Relaxed structures: Hf6In2S

Films of Hf6In2S with (111) faces were cut to different thicknesses. Each has the bulk's composition, and bare surfaces. Indices refer to the conventional cell of the ordered crystal (Fm-3m). The in-plane lattice was held at the bulk's, and all atoms relaxed.

Hf6In2S (Fm-3m), relaxed in PBEsol:
{"group": "Fm-3m", "cell": {"a": 9.103}, "sites": [["Hf", "24e", 0, 0, 0.2687], ["In", "8c", 0.25, 0.25, 0.25], ["S", "4a", 0, 0, 0]]}

Hf6In2S (Fm-3m), relaxed in r2SCAN+D3(BJ):
{"group": "Fm-3m", "cell": {"a": 9.137}, "sites": [["Hf", "24e", 0, 0, 0.269], ["In", "8c", 0.25, 0.25, 0.25], ["S", "4a", 0, 0, 0]]}

The (111) surface of Hf6In2S (Fm-3m), 5.3 Å film, relaxed in r2SCAN:
9
Lattice="6.4903 0 0 -3.2452 5.6208 0 0 0 15.8243" pbc="T T F"
In 0 0 6.555
Hf 3.245 0.133 6.579
Hf 1.738 2.744 6.579
Hf 4.753 2.744 6.579
S 0 3.747 7.912
Hf 0 1.741 9.245
Hf -1.738 4.75 9.245
Hf 1.738 4.75 9.245
In 3.245 1.874 9.269

The (111) surface of Hf6In2S (Fm-3m), 5.3 Å film, relaxed in PBEsol:
9
Lattice="6.437 0 0 -3.2185 5.5746 0 0 0 15.8243" pbc="T T F"
In 0 0 6.625
Hf 3.218 0.114 6.552
Hf 1.708 2.73 6.552
Hf 4.729 2.73 6.552
S 0 3.716 7.912
In 3.218 1.858 9.2
Hf 0 1.744 9.272
Hf -1.708 4.703 9.272
Hf 1.708 4.703 9.272

The (111) surface of Hf6In2S (Fm-3m), 5.3 Å film, relaxed in r2SCAN+D3(BJ):
9
Lattice="6.4609 0 0 -3.2305 5.5953 0 0 0 15.8243" pbc="T T F"
In 0 0 6.567
Hf 3.23 0.127 6.565
Hf 1.725 2.734 6.565
Hf 4.736 2.734 6.565
S 0 3.73 7.912
Hf 0 1.738 9.259
In 3.23 1.865 9.257
Hf -1.725 4.726 9.259
Hf 1.725 4.726 9.259

The (111) surface of Hf6In2S (Fm-3m), 10.5 Å film, relaxed in r2SCAN:
18
Lattice="6.4903 0 0 -3.2452 5.6208 0 0 0 21.08" pbc="T T F"
In 0 0 6.542
Hf 3.245 0.148 6.512
Hf 1.75 2.737 6.512
Hf 4.74 2.737 6.512
S 0 3.747 7.85
In 3.245 1.874 9.199
Hf 0 1.752 9.311
Hf -1.728 4.745 9.311
Hf 1.728 4.745 9.311
Hf 1.517 0.876 11.769
Hf 4.973 0.876 11.769
Hf 3.245 3.869 11.769
In 0 3.747 11.881
S 3.245 1.874 13.23
In 0 0 14.538
Hf -1.495 2.884 14.568
Hf 1.495 2.884 14.568
Hf 0 5.473 14.568

The (111) surface of Hf6In2S (Fm-3m), 10.5 Å film, relaxed in PBEsol:
18
Lattice="6.437 0 0 -3.2185 5.5746 0 0 0 21.08" pbc="T T F"
Hf 3.218 0.147 6.54
Hf 1.737 2.714 6.54
Hf 4.7 2.714 6.54
In 0 0 6.619
S 0 3.716 7.865
In 3.218 1.858 9.204
Hf 0 1.747 9.325
Hf -1.705 4.701 9.325
Hf 1.705 4.701 9.325
Hf 1.513 0.874 11.755
Hf 4.924 0.874 11.755
Hf 3.218 3.827 11.755
In 0 3.716 11.876
S 3.218 1.858 13.215
In 0 0 14.461
Hf -1.482 2.861 14.54
Hf 1.482 2.861 14.54
Hf 0 5.427 14.54

The (111) surface of Hf6In2S (Fm-3m), 10.5 Å film, relaxed in r2SCAN+D3(BJ):
18
Lattice="6.4609 0 0 -3.2305 5.5953 0 0 0 21.08" pbc="T T F"
Hf 3.23 0.144 6.507
Hf 1.74 2.726 6.507
Hf 4.721 2.726 6.507
In 0 0 6.558
S 0 3.73 7.852
In 3.23 1.865 9.197
Hf 0 1.748 9.316
Hf -1.717 4.722 9.316
Hf 1.717 4.722 9.316
Hf 1.513 0.874 11.764
Hf 4.947 0.874 11.764
Hf 3.23 3.848 11.764
In 0 3.73 11.883
S 3.23 1.865 13.228
In 0 0 14.522
Hf -1.49 2.87 14.573
Hf 1.49 2.87 14.573
Hf 0 5.451 14.573

The (111) surface of Hf6In2S (Fm-3m), 15.8 Å film, relaxed in r2SCAN:
27
Lattice="6.4903 0 0 -3.2452 5.6208 0 0 0 26.3357" pbc="T T F"
In 0 0 6.542
Hf 3.245 0.142 6.461
Hf 1.746 2.739 6.461
Hf 4.745 2.739 6.461
S 0 3.747 7.822
In 3.245 1.874 9.179
Hf 0 1.759 9.303
Hf -1.722 4.741 9.303
Hf 1.722 4.741 9.303
Hf 1.501 0.866 11.742
Hf 4.99 0.866 11.742
Hf 3.245 3.888 11.742
In 0 3.747 11.854
S 3.245 1.874 13.168
In 0 0 14.482
Hf -1.501 2.881 14.594
Hf 1.501 2.881 14.594
Hf 0 5.48 14.594
Hf 0 1.989 17.032
Hf -1.523 4.626 17.032
Hf 1.523 4.626 17.032
In 3.245 1.874 17.156
S 0 0 18.514
In 0 3.747 19.794
Hf 1.746 1.008 19.875
Hf 4.745 1.008 19.875
Hf 3.245 3.605 19.875

The (111) surface of Hf6In2S (Fm-3m), 15.8 Å film, relaxed in PBEsol:
27
Lattice="6.437 0 0 -3.2185 5.5746 0 0 0 26.3357" pbc="T T F"
Hf 3.218 0.145 6.534
Hf 1.734 2.715 6.534
Hf 4.703 2.715 6.534
In 0 0 6.628
S 0 3.716 7.864
In 3.218 1.858 9.218
Hf 0 1.754 9.338
Hf -1.699 4.697 9.338
Hf 1.699 4.697 9.338
Hf 1.491 0.861 11.76
Hf 4.946 0.861 11.76
Hf 3.218 3.853 11.76
In 0 3.716 11.87
S 3.218 1.858 13.168
In 0 0 14.466
Hf -1.491 2.856 14.576
Hf 1.491 2.856 14.576
Hf 0 5.438 14.576
Hf 0 1.962 16.998
Hf -1.519 4.594 16.998
Hf 1.519 4.594 16.998
In 3.218 1.858 17.117
S 0 0 18.472
In 0 3.716 19.708
Hf 1.734 1.001 19.802
Hf 4.703 1.001 19.802
Hf 3.218 3.572 19.802

The (111) surface of Hf6In2S (Fm-3m), 15.8 Å film, relaxed in r2SCAN+D3(BJ):
27
Lattice="6.4609 0 0 -3.2305 5.5953 0 0 0 26.3357" pbc="T T F"
Hf 3.23 0.138 6.466
Hf 1.735 2.729 6.466
Hf 4.726 2.729 6.466
In 0 0 6.572
S 0 3.73 7.834
In 3.23 1.865 9.191
Hf 0 1.754 9.319
Hf -1.711 4.718 9.319
Hf 1.711 4.718 9.319
Hf 1.495 0.863 11.747
Hf 4.966 0.863 11.747
Hf 3.23 3.869 11.747
In 0 3.73 11.862
S 3.23 1.865 13.168
In 0 0 14.474
Hf -1.495 2.867 14.588
Hf 1.495 2.867 14.588
Hf 0 5.457 14.588
Hf 0 1.976 17.017
Hf -1.519 4.607 17.017
Hf 1.519 4.607 17.017
In 3.23 1.865 17.145
S 0 0 18.502
In 0 3.73 19.763
Hf 1.735 1.001 19.869
Hf 4.726 1.001 19.869
Hf 3.23 3.592 19.869

The (111) surface of Hf6In2S (Fm-3m), 21.0 Å film, relaxed in r2SCAN:
36
Lattice="6.4903 0 0 -3.2452 5.6208 0 0 0 31.5914" pbc="T T F"
Hf 3.245 0.135 6.427
Hf 1.74 2.743 6.427
Hf 4.751 2.743 6.427
In 0 0 6.527
S 0 3.747 7.799
In 3.245 1.874 9.154
Hf 0 1.759 9.283
Hf -1.722 4.741 9.283
Hf 1.722 4.741 9.283
Hf 1.502 0.867 11.719
Hf 4.989 0.867 11.719
Hf 3.245 3.887 11.719
In 0 3.747 11.832
S 3.245 1.874 13.15
In 0 0 14.468
Hf -1.498 2.882 14.573
Hf 1.498 2.882 14.573
Hf 0 5.477 14.573
Hf 0 2.017 17.019
Hf -1.498 4.612 17.019
Hf 1.498 4.612 17.019
In 3.245 1.874 17.123
S 0 0 18.442
In 0 3.747 19.76
Hf 1.743 1.007 19.873
Hf 4.747 1.007 19.873
Hf 3.245 3.608 19.873
Hf 3.245 0.115 22.308
Hf 1.722 2.753 22.308
Hf 4.768 2.753 22.308
In 0 0 22.437
S 0 3.747 23.792
In 3.245 1.874 25.064
Hf 0 1.738 25.165
Hf -1.74 4.752 25.165
Hf 1.74 4.752 25.165

The (111) surface of Hf6In2S (Fm-3m), 21.0 Å film, relaxed in PBEsol:
36
Lattice="6.437 0 0 -3.2185 5.5746 0 0 0 31.5914" pbc="T T F"
Hf 3.218 0.141 6.524
Hf 1.731 2.717 6.524
Hf 4.706 2.717 6.524
In 0 0 6.622
S 0 3.716 7.864
In 3.218 1.858 9.216
Hf 0 1.752 9.337
Hf -1.701 4.699 9.337
Hf 1.701 4.699 9.337
Hf 1.492 0.861 11.756
Hf 4.945 0.861 11.756
Hf 3.218 3.852 11.756
In 0 3.716 11.869
S 3.218 1.858 13.17
In 0 0 14.479
Hf -1.49 2.856 14.58
Hf 1.49 2.856 14.58
Hf 0 5.437 14.58
Hf 0 1.996 17.011
Hf -1.49 4.576 17.011
Hf 1.49 4.576 17.011
In 3.218 1.858 17.112
S 0 0 18.421
In 0 3.716 19.722
Hf 1.727 0.997 19.835
Hf 4.71 0.997 19.835
Hf 3.218 3.581 19.835
Hf 3.218 0.106 22.255
Hf 1.701 2.734 22.255
Hf 4.736 2.734 22.255
In 0 0 22.376
S 0 3.716 23.727
In 3.218 1.858 24.97
Hf 0 1.717 25.067
Hf -1.731 4.716 25.067
Hf 1.731 4.716 25.067

The (111) surface of Hf6In2S (Fm-3m), 21.0 Å film, relaxed in r2SCAN+D3(BJ):
36
Lattice="6.4609 0 0 -3.2305 5.5953 0 0 0 31.5914" pbc="T T F"
Hf 3.23 0.131 6.445
Hf 1.729 2.732 6.445
Hf 4.732 2.732 6.445
In 0 0 6.563
S 0 3.73 7.822
In 3.23 1.865 9.177
Hf 0 1.755 9.31
Hf -1.711 4.718 9.31
Hf 1.711 4.718 9.31
Hf 1.496 0.864 11.736
Hf 4.965 0.864 11.736
Hf 3.23 3.868 11.736
In 0 3.73 11.85
S 3.23 1.865 13.16
In 0 0 14.474
Hf -1.493 2.868 14.577
Hf 1.493 2.868 14.577
Hf 0 5.454 14.577
Hf 0 2.006 17.015
Hf -1.493 4.592 17.015
Hf 1.493 4.592 17.015
In 3.23 1.865 17.118
S 0 0 18.432
In 0 3.73 19.741
Hf 1.734 1.001 19.856
Hf 4.726 1.001 19.856
Hf 3.23 3.593 19.856
Hf 3.23 0.111 22.282
Hf 1.711 2.742 22.282
Hf 4.75 2.742 22.282
In 0 0 22.414
S 0 3.73 23.769
In 3.23 1.865 25.029
Hf 0 1.734 25.147
Hf -1.729 4.728 25.147
Hf 1.729 4.728 25.147
